Relaxed structures: Co2PtAl4

In Co2PtAl4, every Pt atom was replaced by Mn, Fe, Pd or Au. Each began in the structure of Co2PtAl4, and the atoms and the lattice relaxed within its symmetry.

Co2PtAl4 (Imm2), relaxed in r2SCAN:
{"group": "Imm2", "cell": {"a": 2.783, "b": 3.552, "c": 18.724}, "sites": [["Al", "2a", 0, 0, 0.1347], ["Al", "2a", 0, 0, 0.297], ["Al", "2a", 0, 0, 0.7147], ["Al", "2a", 0, 0, 0.9972], ["Co", "2a", 0, 0, 0.5803], ["Co", "2a", 0, 0, 0.8428], ["Pt", "2a", 0, 0, 0.4333]]}

Co2PtAl4 (Imm2), relaxed in HSE06:
{"group": "Imm2", "cell": {"a": 2.785, "b": 3.535, "c": 18.771}, "sites": [["Al", "2a", 0, 0, 0.1337], ["Al", "2a", 0, 0, 0.2984], ["Al", "2a", 0, 0, 0.7149], ["Al", "2a", 0, 0, 0.9967], ["Co", "2a", 0, 0, 0.581], ["Co", "2a", 0, 0, 0.8412], ["Pt", "2a", 0, 0, 0.434]]}

Co2PtAl4 (Imm2), relaxed in HSE03:
{"group": "Imm2", "cell": {"a": 2.786, "b": 3.54, "c": 18.78}, "sites": [["Al", "2a", 0, 0, 0.1337], ["Al", "2a", 0, 0, 0.2983], ["Al", "2a", 0, 0, 0.7149], ["Al", "2a", 0, 0, 0.9967], ["Co", "2a", 0, 0, 0.5809], ["Co", "2a", 0, 0, 0.8414], ["Pt", "2a", 0, 0, 0.434]]}

Co2MnAl4 (I4mm), not the ground state, relaxed in PBEsol (doubtful):
{"group": "I4mm", "cell": {"a": 2.703, "c": 24.178}, "sites": [["Al", "2a", 0, 0, 0.1223], ["Al", "2a", 0, 0, 0.3043], ["Al", "2a", 0, 0, 0.7142], ["Al", "2a", 0, 0, 0.9983], ["Co", "2a", 0, 0, 0.5601], ["Co", "2a", 0, 0, 0.8715], ["Mn", "2a", 0, 0, 0.4293]]}

Co2MnAl4 (I4mm), not the ground state, relaxed in HSE06 (doubtful):
{"group": "I4mm", "cell": {"a": 2.716, "c": 24.11}, "sites": [["Al", "2a", 0, 0, 0.1199], ["Al", "2a", 0, 0, 0.3071], ["Al", "2a", 0, 0, 0.7142], ["Al", "2a", 0, 0, 0.9979], ["Co", "2a", 0, 0, 0.5582], ["Co", "2a", 0, 0, 0.8717], ["Mn", "2a", 0, 0, 0.431]]}

Co2MnAl4 (I4mm), not the ground state, relaxed in HSE03 (doubtful):
{"group": "I4mm", "cell": {"a": 2.717, "c": 24.08}, "sites": [["Al", "2a", 0, 0, 0.1202], ["Al", "2a", 0, 0, 0.3068], ["Al", "2a", 0, 0, 0.7144], ["Al", "2a", 0, 0, 0.9978], ["Co", "2a", 0, 0, 0.5582], ["Co", "2a", 0, 0, 0.8718], ["Mn", "2a", 0, 0, 0.4307]]}

Co2FeAl4 (I4mm), spin-polarized, relaxed in PBEsol:
{"group": "I4mm", "cell": {"a": 2.744, "c": 23.811}, "sites": [["Al", "2a", 0, 0, 0.1218], ["Al", "2a", 0, 0, 0.3067], ["Al", "2a", 0, 0, 0.7141], ["Al", "2a", 0, 0, 0.997], ["Co", "2a", 0, 0, 0.5594], ["Co", "2a", 0, 0, 0.8712], ["Fe", "2a", 0, 0, 0.4298]]}

Co2PdAl4 (Imm2), relaxed in PBEsol:
{"group": "Imm2", "cell": {"a": 2.824, "b": 3.463, "c": 18.817}, "sites": [["Al", "2a", 0, 0, 0.1341], ["Al", "2a", 0, 0, 0.2984], ["Al", "2a", 0, 0, 0.7149], ["Al", "2a", 0, 0, 0.997], ["Co", "2a", 0, 0, 0.5789], ["Co", "2a", 0, 0, 0.8439], ["Pd", "2a", 0, 0, 0.4328]]}

Co2PdAl4 (Imm2), relaxed in HSE06:
{"group": "Imm2", "cell": {"a": 2.837, "b": 3.428, "c": 18.99}, "sites": [["Al", "2a", 0, 0, 0.1333], ["Al", "2a", 0, 0, 0.2994], ["Al", "2a", 0, 0, 0.7151], ["Al", "2a", 0, 0, 0.9974], ["Co", "2a", 0, 0, 0.58], ["Co", "2a", 0, 0, 0.8411], ["Pd", "2a", 0, 0, 0.4337]]}

Co2PdAl4 (Imm2), relaxed in HSE03:
{"group": "Imm2", "cell": {"a": 2.838, "b": 3.433, "c": 18.993}, "sites": [["Al", "2a", 0, 0, 0.1334], ["Al", "2a", 0, 0, 0.2993], ["Al", "2a", 0, 0, 0.7151], ["Al", "2a", 0, 0, 0.9974], ["Co", "2a", 0, 0, 0.5799], ["Co", "2a", 0, 0, 0.8412], ["Pd", "2a", 0, 0, 0.4336]]}

Co2AuAl4 (Imm2), relaxed in PBEsol:
{"group": "Imm2", "cell": {"a": 2.87, "b": 3.424, "c": 19.222}, "sites": [["Al", "2a", 0, 0, 0.0032], ["Al", "2a", 0, 0, 0.1358], ["Al", "2a", 0, 0, 0.2955], ["Al", "2a", 0, 0, 0.7144], ["Au", "2a", 0, 0, 0.4311], ["Co", "2a", 0, 0, 0.5791], ["Co", "2a", 0, 0, 0.841]]}

Co2AuAl4 (Imm2), relaxed in HSE06:
{"group": "Imm2", "cell": {"a": 2.845, "b": 3.457, "c": 19.265}, "sites": [["Al", "2a", 0, 0, 0.0037], ["Al", "2a", 0, 0, 0.1353], ["Al", "2a", 0, 0, 0.2961], ["Al", "2a", 0, 0, 0.7145], ["Au", "2a", 0, 0, 0.4315], ["Co", "2a", 0, 0, 0.5803], ["Co", "2a", 0, 0, 0.8386]]}

Co2AuAl4 (Imm2), relaxed in HSE03:
{"group": "Imm2", "cell": {"a": 2.846, "b": 3.463, "c": 19.269}, "sites": [["Al", "2a", 0, 0, 0.0037], ["Al", "2a", 0, 0, 0.1354], ["Al", "2a", 0, 0, 0.296], ["Al", "2a", 0, 0, 0.7145], ["Au", "2a", 0, 0, 0.4315], ["Co", "2a", 0, 0, 0.5802], ["Co", "2a", 0, 0, 0.8387]]}
